Relaxed structures: CuGaSe2

Biaxial strain was applied to CuGaSe2 in the (110) plane. Positive strain is tensile. The atoms and the rest of the lattice relaxed, so that the only stress is the imposed one.

CuGaSe2 (I-42d), -1.6% biaxial strain in the (110) plane, relaxed in HSE06 (VASP):
{"group": "Fdd2", "cell": {"a": 7.859, "b": 8.087, "c": 10.934}, "sites": [["Cu", "8a", 0, 0, 0.2479], ["Ga", "8a", 0, 0, 0.7492], ["Se", "16b", 0.0001, 0.2489, 0.6264]]}

CuGaSe2 (I-42d), -1.6% biaxial strain in the (110) plane, relaxed in PBEsol (GPAW):
{"group": "Fdd2", "cell": {"a": 7.779, "b": 8.011, "c": 10.939}, "sites": [["Cu", "8a", 0, 0, 0.2518], ["Ga", "8a", 0, 0, 0.7512], ["Se", "16b", 0.0047, 0.2458, 0.3735]]}

CuGaSe2 (I-42d), -1.6% biaxial strain in the (110) plane, relaxed in r2SCAN (VASP):
{"group": "Fdd2", "cell": {"a": 7.807, "b": 8.033, "c": 10.924}, "sites": [["Cu", "8a", 0, 0, 0.2518], ["Ga", "8a", 0, 0, 0.751], ["Se", "16b", 0.0022, 0.2484, 0.3736]]}

CuGaSe2 (I-42d), -0.8% biaxial strain in the (110) plane, relaxed in HSE06 (VASP):
{"group": "Fdd2", "cell": {"a": 7.923, "b": 8.041, "c": 11.023}, "sites": [["Cu", "8a", 0, 0, 0.2489], ["Ga", "8a", 0, 0, 0.7496], ["Se", "16b", 0.0003, 0.2509, 0.1257]]}

CuGaSe2 (I-42d), -0.8% biaxial strain in the (110) plane, relaxed in PBEsol (GPAW):
{"group": "Fdd2", "cell": {"a": 7.842, "b": 7.957, "c": 11.028}, "sites": [["Cu", "8a", 0, 0, 0.2491], ["Ga", "8a", 0, 0, 0.7494], ["Se", "16b", 0.0045, 0.2543, 0.6257]]}

CuGaSe2 (I-42d), -0.8% biaxial strain in the (110) plane, relaxed in r2SCAN (VASP):
{"group": "Fdd2", "cell": {"a": 7.871, "b": 7.982, "c": 11.012}, "sites": [["Cu", "8a", 0, 0, 0.2508], ["Ga", "8a", 0, 0, 0.7505], ["Se", "16b", 0.002, 0.2483, 0.3743]]}

CuGaSe2 (I-42d), +0.8% biaxial strain in the (110) plane, relaxed in HSE06 (VASP):
{"group": "Fdd2", "cell": {"a": 7.946, "b": 8.051, "c": 11.201}, "sites": [["Cu", "8a", 0, 0, 0.0009], ["Ga", "8a", 0, 0, 0.5003], ["Se", "16b", 0.0006, 0.2488, 0.6244]]}

CuGaSe2 (I-42d), +0.8% biaxial strain in the (110) plane, relaxed in PBEsol (GPAW):
{"group": "Fdd2", "cell": {"a": 7.856, "b": 7.969, "c": 11.206}, "sites": [["Cu", "8a", 0, 0, 0.0008], ["Ga", "8a", 0, 0, 0.5005], ["Se", "16b", 0.0045, 0.2458, 0.1243]]}

CuGaSe2 (I-42d), +0.8% biaxial strain in the (110) plane, relaxed in r2SCAN (VASP):
{"group": "Fdd2", "cell": {"a": 7.888, "b": 7.998, "c": 11.19}, "sites": [["Cu", "8a", 0, 0, 0.9991], ["Ga", "8a", 0, 0, 0.4997], ["Se", "16b", 0.002, 0.2515, 0.3756]]}

CuGaSe2 (I-42d), +1.6% biaxial strain in the (110) plane, relaxed in HSE06 (VASP):
{"group": "Fdd2", "cell": {"a": 7.907, "b": 8.115, "c": 11.29}, "sites": [["Cu", "8a", 0, 0, 0.9982], ["Ga", "8a", 0, 0, 0.4995], ["Se", "16b", 0.0004, 0.2518, 0.8761]]}

CuGaSe2 (I-42d), +1.6% biaxial strain in the (110) plane, relaxed in PBEsol (GPAW):
{"group": "Fdd2", "cell": {"a": 7.809, "b": 8.032, "c": 11.295}, "sites": [["Cu", "8a", 0, 0, 0.0016], ["Ga", "8a", 0, 0, 0.5009], ["Se", "16b", 0.0046, 0.246, 0.1237]]}

CuGaSe2 (I-42d), +1.6% biaxial strain in the (110) plane, relaxed in r2SCAN (VASP):
{"group": "Fdd2", "cell": {"a": 7.844, "b": 8.061, "c": 11.279}, "sites": [["Cu", "8a", 0, 0, 0.9983], ["Ga", "8a", 0, 0, 0.4994], ["Se", "16b", 0.0021, 0.2512, 0.3762]]}

CuGaSe2 (I-42d), +1.6% biaxial strain in the (110) plane, other dimensions held, relaxed in HSE06 (VASP):
{"group": "Fdd2", "cell": {"a": 7.987, "b": 8.115, "c": 11.29}, "sites": [["Cu", "8a", 0, 0, 0.9989], ["Ga", "8a", 0, 0, 0.4997], ["Se", "16b", 0.001, 0.2518, 0.8757]]}

CuGaSe2 (I-42d), +1.6% biaxial strain in the (110) plane, other dimensions held, relaxed in PBEsol (GPAW):
{"group": "Fdd2", "cell": {"a": 7.905, "b": 8.032, "c": 11.295}, "sites": [["Cu", "8a", 0, 0, 0.0008], ["Ga", "8a", 0, 0, 0.5005], ["Se", "16b", 0.0043, 0.246, 0.1243]]}

CuGaSe2 (I-42d), +1.6% biaxial strain in the (110) plane, other dimensions held, relaxed in r2SCAN (VASP):
{"group": "Fdd2", "cell": {"a": 7.934, "b": 8.061, "c": 11.279}, "sites": [["Cu", "8a", 0, 0, 0.999], ["Ga", "8a", 0, 0, 0.4997], ["Se", "16b", 0.0017, 0.2512, 0.3757]]}
